Relaxed structures: Hf2ZrSnO8

One point defect at a time was put into Hf2ZrSnO8: O vacancy (next to 3 Hf); O vacancy (next to 2 Hf and 1 Zr); Hf vacancy (site 2 of 2). The perfect cell has 24 atoms. Its lattice was held, and the atoms relaxed.

A neutral O vacancy (next to 3 Hf) in Hf2ZrSnO8 (Pmmm), 24-atom cell, relaxed in PBEsol (VASP):
{"group": "Cmm2", "cell": {"a": 6.413, "b": 13.67, "c": 6.803}, "sites": [["Hf", "2a", 0, 0, 0.9933], ["Hf", "2b", 0, 0.5, 0.9941], ["Hf", "4d", 0.2479, 0, 0.4959], ["O", "2a", 0, 0, 0.3026], ["O", "2a", 0, 0, 0.6916], ["O", "2b", 0, 0.5, 0.3095], ["O", "4e", 0, 0.2488, 0.8067], ["O", "4e", 0, 0.2498, 0.1986], ["O", "8f", 0.2481, 0.404, 0.9976], ["O", "8f", 0.2495, 0.1515, 0.5028], ["Sn", "4e", 0, 0.2511, 0.5032], ["Zr", "4c", 0.25, 0.25, 0.0022]]}

A neutral O vacancy (next to 2 Hf and 1 Zr) in Hf2ZrSnO8 (Pmmm), 24-atom cell, spin-polarized, relaxed in PBEsol (VASP):
23
Lattice="6.4131 0 0 0 -6.8026 0 -3.2066 0 -6.8349" pbc="T T T"
Sn -1.603 -3.401 -6.813
Sn 1.603 -3.401 -6.813
O 0 -3.401 -5.474
O 3.207 -3.401 -5.475
O 0 0 -4.753
O 3.207 0 -4.708
Hf -1.58 0 -3.453
Hf 1.58 0 -3.453
O 1.602 -4.731 -3.403
O 4.812 -4.731 -3.403
Hf 0 -3.401 -3.393
Hf 3.207 -3.401 -3.383
O 1.602 -2.072 -3.403
O 4.812 -2.072 -3.403
O 0 0 -2.105
O 0 -3.401 -1.32
O 3.207 -3.401 -1.318
Zr 3.207 0 -0.087
O 1.614 -5.475 -0.016
O 4.799 -5.475 -0.016
O 1.614 -1.328 -0.016
O 4.799 -1.328 -0.016
Zr 0 0 -0.028

A neutral Hf vacancy (site 2 of 2) in Hf2ZrSnO8 (Pmmm), 24-atom cell, spin-polarized, relaxed in PBEsol (VASP):
23
Lattice="6.4131 0 0 0 -6.8026 0 -3.2066 0 -6.8349" pbc="T T T"
Zr 3.199 -6.731 -6.82
O 3.199 -3.418 -5.563
O -0.006 -3.335 -5.502
O 3.198 -6.751 -4.753
O -0.008 -0.125 -4.776
Hf -0.012 -3.247 -3.431
O 1.595 -2.079 -3.365
O 4.804 -2.069 -3.361
Hf 1.627 -0.115 -3.445
Hf 4.771 -0.103 -3.444
O -1.213 -4.907 -3.348
O 1.181 -4.917 -3.34
O 3.198 -6.749 -2.12
O -0.007 -0.086 -2.101
O -0.007 -3.353 -1.339
O 3.199 -3.433 -1.296
Zr 3.199 -6.75 -0.048
O 1.602 -5.425 -0.002
O 4.796 -5.425 -0.003
Sn 1.597 -3.342 -0.013
Sn 4.802 -3.342 -0.013
O 1.586 -1.271 -0.021
O 4.812 -1.271 -0.023
